Relaxed structures: VAu4

Biaxial strain was applied to VAu4 in the (001) plane. Positive strain is tensile. The atoms and the rest of the lattice relaxed, so that the only stress is the imposed one.

VAu4 (I4/mmm), relaxed in PBEsol (our DFT code):
{"group": "I4/mmm", "cell": {"a": 2.832, "c": 20.176}, "sites": [["Au", "4e", 0, 0, 0.1976], ["Au", "4e", 0, 0, 0.4088], ["V", "2a", 0, 0, 0]]}

VAu4 (I4/mmm), relaxed in LDA (VASP):
{"group": "I4/mmm", "cell": {"a": 2.81, "c": 20.058}, "sites": [["Au", "4e", 0, 0, 0.1976], ["Au", "4e", 0, 0, 0.4088], ["V", "2a", 0, 0, 0]]}

VAu4 (I4/mmm), relaxed in r2SCAN-L (VASP):
{"group": "I4/mmm", "cell": {"a": 2.877, "c": 20.612}, "sites": [["Au", "4e", 0, 0, 0.1971], ["Au", "4e", 0, 0, 0.4099], ["V", "2a", 0, 0, 0]]}

VAu4 (I4/mmm), relaxed in HSE06 (our DFT code):
{"group": "I4/mmm", "cell": {"a": 2.85, "c": 20.437}, "sites": [["Au", "4e", 0, 0, 0.1976], ["Au", "4e", 0, 0, 0.409], ["V", "2a", 0, 0, 0]]}

VAu4 (I4/mmm), relaxed in HSE03 (our DFT code):
{"group": "I4/mmm", "cell": {"a": 2.851, "c": 20.472}, "sites": [["Au", "4e", 0, 0, 0.1976], ["Au", "4e", 0, 0, 0.409], ["V", "2a", 0, 0, 0]]}

VAu4 (I4/mmm), -3% biaxial strain in the (001) plane, relaxed in r2SCAN (our DFT code):
{"group": "I4/mmm", "cell": {"a": 2.767, "c": 21.438}, "sites": [["Au", "4e", 0, 0, 0.1969], ["Au", "4e", 0, 0, 0.4099], ["V", "2a", 0, 0, 0]]}

VAu4 (I4/mmm), -3% biaxial strain in the (001) plane, relaxed in PBEsol (our DFT code):
{"group": "I4/mmm", "cell": {"a": 2.747, "c": 21.135}, "sites": [["Au", "4e", 0, 0, 0.1973], ["Au", "4e", 0, 0, 0.4092], ["V", "2a", 0, 0, 0]]}

VAu4 (I4/mmm), -3% biaxial strain in the (001) plane, relaxed in LDA (VASP):
{"group": "I4/mmm", "cell": {"a": 2.726, "c": 21.017}, "sites": [["Au", "4e", 0, 0, 0.1973], ["Au", "4e", 0, 0, 0.4091], ["V", "2a", 0, 0, 0]]}

VAu4 (I4/mmm), -3% biaxial strain in the (001) plane, relaxed in r2SCAN-L (VASP):
{"group": "I4/mmm", "cell": {"a": 2.79, "c": 21.618}, "sites": [["Au", "4e", 0, 0, 0.1967], ["Au", "4e", 0, 0, 0.4104], ["V", "2a", 0, 0, 0]]}

VAu4 (I4/mmm), -3% biaxial strain in the (001) plane, relaxed in HSE06 (our DFT code):
{"group": "I4/mmm", "cell": {"a": 2.765, "c": 21.413}, "sites": [["Au", "4e", 0, 0, 0.1971], ["Au", "4e", 0, 0, 0.4094], ["V", "2a", 0, 0, 0]]}

VAu4 (I4/mmm), -3% biaxial strain in the (001) plane, relaxed in HSE03 (our DFT code):
{"group": "I4/mmm", "cell": {"a": 2.766, "c": 21.45}, "sites": [["Au", "4e", 0, 0, 0.1972], ["Au", "4e", 0, 0, 0.4094], ["V", "2a", 0, 0, 0]]}

VAu4 (I4/mmm), -1.5% biaxial strain in the (001) plane, relaxed in r2SCAN (our DFT code):
{"group": "I4/mmm", "cell": {"a": 2.81, "c": 20.955}, "sites": [["Au", "4e", 0, 0, 0.1971], ["Au", "4e", 0, 0, 0.4098], ["V", "2a", 0, 0, 0]]}

VAu4 (I4/mmm), -1.5% biaxial strain in the (001) plane, relaxed in PBEsol (our DFT code):
{"group": "I4/mmm", "cell": {"a": 2.789, "c": 20.666}, "sites": [["Au", "4e", 0, 0, 0.1974], ["Au", "4e", 0, 0, 0.4091], ["V", "2a", 0, 0, 0]]}

VAu4 (I4/mmm), -1.5% biaxial strain in the (001) plane, relaxed in LDA (VASP):
{"group": "I4/mmm", "cell": {"a": 2.768, "c": 20.558}, "sites": [["Au", "4e", 0, 0, 0.1974], ["Au", "4e", 0, 0, 0.409], ["V", "2a", 0, 0, 0]]}

VAu4 (I4/mmm), -1.5% biaxial strain in the (001) plane, relaxed in r2SCAN-L (VASP):
{"group": "I4/mmm", "cell": {"a": 2.833, "c": 21.124}, "sites": [["Au", "4e", 0, 0, 0.1969], ["Au", "4e", 0, 0, 0.4103], ["V", "2a", 0, 0, 0]]}

VAu4 (I4/mmm), -1.5% biaxial strain in the (001) plane, relaxed in HSE06 (our DFT code):
{"group": "I4/mmm", "cell": {"a": 2.807, "c": 20.933}, "sites": [["Au", "4e", 0, 0, 0.1973], ["Au", "4e", 0, 0, 0.4094], ["V", "2a", 0, 0, 0]]}

VAu4 (I4/mmm), -1.5% biaxial strain in the (001) plane, relaxed in HSE03 (our DFT code):
{"group": "I4/mmm", "cell": {"a": 2.809, "c": 20.962}, "sites": [["Au", "4e", 0, 0, 0.1973], ["Au", "4e", 0, 0, 0.4094], ["V", "2a", 0, 0, 0]]}

VAu4 (I4/mmm), +1.5% biaxial strain in the (001) plane, relaxed in r2SCAN (our DFT code):
{"group": "I4/mmm", "cell": {"a": 2.896, "c": 19.978}, "sites": [["Au", "4e", 0, 0, 0.1976], ["Au", "4e", 0, 0, 0.409], ["V", "2a", 0, 0, 0]]}

VAu4 (I4/mmm), +1.5% biaxial strain in the (001) plane, relaxed in PBEsol (our DFT code):
{"group": "I4/mmm", "cell": {"a": 2.874, "c": 19.738}, "sites": [["Au", "4e", 0, 0, 0.1978], ["Au", "4e", 0, 0, 0.4085], ["V", "2a", 0, 0, 0]]}

VAu4 (I4/mmm), +1.5% biaxial strain in the (001) plane, relaxed in LDA (VASP):
{"group": "I4/mmm", "cell": {"a": 2.853, "c": 19.615}, "sites": [["Au", "4e", 0, 0, 0.1978], ["Au", "4e", 0, 0, 0.4085], ["V", "2a", 0, 0, 0]]}

VAu4 (I4/mmm), +1.5% biaxial strain in the (001) plane, relaxed in r2SCAN-L (VASP):
{"group": "I4/mmm", "cell": {"a": 2.92, "c": 20.145}, "sites": [["Au", "4e", 0, 0, 0.1974], ["Au", "4e", 0, 0, 0.4096], ["V", "2a", 0, 0, 0]]}

VAu4 (I4/mmm), +1.5% biaxial strain in the (001) plane, relaxed in HSE06 (our DFT code):
{"group": "I4/mmm", "cell": {"a": 2.893, "c": 19.97}, "sites": [["Au", "4e", 0, 0, 0.1978], ["Au", "4e", 0, 0, 0.4086], ["V", "2a", 0, 0, 0]]}

VAu4 (I4/mmm), +1.5% biaxial strain in the (001) plane, relaxed in HSE03 (our DFT code):
{"group": "I4/mmm", "cell": {"a": 2.894, "c": 20.0}, "sites": [["Au", "4e", 0, 0, 0.1978], ["Au", "4e", 0, 0, 0.4086], ["V", "2a", 0, 0, 0]]}

VAu4 (I4/mmm), +3% biaxial strain in the (001) plane, relaxed in r2SCAN (our DFT code):
{"group": "I4/mmm", "cell": {"a": 2.938, "c": 19.531}, "sites": [["Au", "4e", 0, 0, 0.1977], ["Au", "4e", 0, 0, 0.4087], ["V", "2a", 0, 0, 0]]}

VAu4 (I4/mmm), +3% biaxial strain in the (001) plane, relaxed in PBEsol (our DFT code):
{"group": "I4/mmm", "cell": {"a": 2.917, "c": 19.289}, "sites": [["Au", "4e", 0, 0, 0.1979], ["Au", "4e", 0, 0, 0.4082], ["V", "2a", 0, 0, 0]]}

VAu4 (I4/mmm), +3% biaxial strain in the (001) plane, relaxed in LDA (VASP):
{"group": "I4/mmm", "cell": {"a": 2.895, "c": 19.169}, "sites": [["Au", "4e", 0, 0, 0.1979], ["Au", "4e", 0, 0, 0.4081], ["V", "2a", 0, 0, 0]]}

VAu4 (I4/mmm), +3% biaxial strain in the (001) plane, relaxed in r2SCAN-L (VASP):
{"group": "I4/mmm", "cell": {"a": 2.963, "c": 19.686}, "sites": [["Au", "4e", 0, 0, 0.1975], ["Au", "4e", 0, 0, 0.4093], ["V", "2a", 0, 0, 0]]}

VAu4 (I4/mmm), +3% biaxial strain in the (001) plane, relaxed in HSE06 (our DFT code):
{"group": "I4/mmm", "cell": {"a": 2.936, "c": 19.527}, "sites": [["Au", "4e", 0, 0, 0.198], ["Au", "4e", 0, 0, 0.4083], ["V", "2a", 0, 0, 0]]}

VAu4 (I4/mmm), +3% biaxial strain in the (001) plane, relaxed in HSE03 (our DFT code):
{"group": "I4/mmm", "cell": {"a": 2.937, "c": 19.552}, "sites": [["Au", "4e", 0, 0, 0.198], ["Au", "4e", 0, 0, 0.4083], ["V", "2a", 0, 0, 0]]}

VAu4 (I4/mmm), +3% biaxial strain in the (001) plane, other dimensions held, relaxed in r2SCAN (our DFT code):
{"group": "I4/mmm", "cell": {"a": 2.938, "c": 20.442}, "sites": [["Au", "4e", 0, 0, 0.1973], ["Au", "4e", 0, 0, 0.4101], ["V", "2a", 0, 0, 0]]}

VAu4 (I4/mmm), +3% biaxial strain in the (001) plane, other dimensions held, relaxed in PBEsol (our DFT code):
{"group": "I4/mmm", "cell": {"a": 2.917, "c": 20.175}, "sites": [["Au", "4e", 0, 0, 0.1976], ["Au", "4e", 0, 0, 0.4092], ["V", "2a", 0, 0, 0]]}

VAu4 (I4/mmm), +3% biaxial strain in the (001) plane, other dimensions held, relaxed in LDA (VASP):
{"group": "I4/mmm", "cell": {"a": 2.895, "c": 20.059}, "sites": [["Au", "4e", 0, 0, 0.1977], ["Au", "4e", 0, 0, 0.4092], ["V", "2a", 0, 0, 0]]}

VAu4 (I4/mmm), +3% biaxial strain in the (001) plane, other dimensions held, relaxed in r2SCAN-L (VASP):
{"group": "I4/mmm", "cell": {"a": 2.963, "c": 20.613}, "sites": [["Au", "4e", 0, 0, 0.197], ["Au", "4e", 0, 0, 0.4108], ["V", "2a", 0, 0, 0]]}

VAu4 (I4/mmm), +3% biaxial strain in the (001) plane, other dimensions held, relaxed in HSE06 (our DFT code):
{"group": "I4/mmm", "cell": {"a": 2.936, "c": 20.438}, "sites": [["Au", "4e", 0, 0, 0.1975], ["Au", "4e", 0, 0, 0.4097], ["V", "2a", 0, 0, 0]]}

VAu4 (I4/mmm), +3% biaxial strain in the (001) plane, other dimensions held, relaxed in HSE03 (our DFT code):
{"group": "I4/mmm", "cell": {"a": 2.937, "c": 20.472}, "sites": [["Au", "4e", 0, 0, 0.1975], ["Au", "4e", 0, 0, 0.4097], ["V", "2a", 0, 0, 0]]}
